NaEuGa6 (P4/mmm)

The starting structure is that of SrPb3 (Pm-3m), with Pb replaced by Ga and Sr replaced by equal parts of Na and Eu in one ordered arrangement.

PBE: plane-wave DFT (VASP), gave the structure
MACE-MPA-0: machine-learned potential, relaxed for itself
r2SCAN+D3(BJ): meta-GGA DFT (VASP), relaxed for itself

Computing times, on virtual CPUs of a shared server
Method | k-points | One run
PBE (VASP) | 8×8×4 | 6.9 min on 12 CPUs
r2SCAN+D3(BJ) (VASP) | 8×8×4 | 4.3 min on 16 CPUs
MACE-MPA-0 | n/a | under 1 s on 1 CPU
One run is the wall time to compute the 8-atom cell from scratch, at fixed geometry with those k-points, plus any analysis of its bands, orbitals and charges, which differs between methods.

A machine-learned potential finds that this structure, once disturbed, distorts and gains at least 53 meV per atom. The density of states is a broadened average over interpolated bands, and can be 20% or more from the value at the Fermi level itself. The orbitals' densities at the program's own Fermi level add up to more than the PBE density of states. Two such values in three are over 10% too low, and some by half. PBE: Without U the 4f levels lie too near the Fermi level. r2SCAN+D3(BJ): Without U the 4f levels lie too near the Fermi level. The spins were started parallel, and another order may lie lower.

The crystal is tetragonal (P4/mmm). Its primitive cell in fractional coordinates:
a, b, c = 4.339, 4.339, 8.605 Å; α, β, γ = 90°, 90°, 90°
Na 0 0 0
Ga 0.5 0.5 0
Ga 0 0.5 0.2423
Ga 0.5 0 0.2423
Ga 0.5 0.5 0.5
Ga 0 0.5 0.7577
Ga 0.5 0 0.7577
Eu 0 0 0.5

Property | Method and value
Formation energy (eV/atom) | PBE gives −0.203, MACE-MPA-0 gives −0.204
Spin moment per atom (μB) | PBE gives 0.86, r2SCAN+D3(BJ) gives 0.87
Volume per atom (Å³) | PBE gives 20.25, MACE-MPA-0 gives 20.56, r2SCAN+D3(BJ) gives 18.91
Bulk modulus (GPa) | MACE-MPA-0 gives 38
Density of states at E_F (states/eV per atom) | PBE gives 0.56, r2SCAN+D3(BJ) gives 0.46

It has no band gap in PBE, and the states at the Fermi level are mainly Eu f and Ga p.

At 0 K, MACE-MPA-0 finds it unstable, with imaginary vibration at the zone centre (down to 27i cm⁻¹).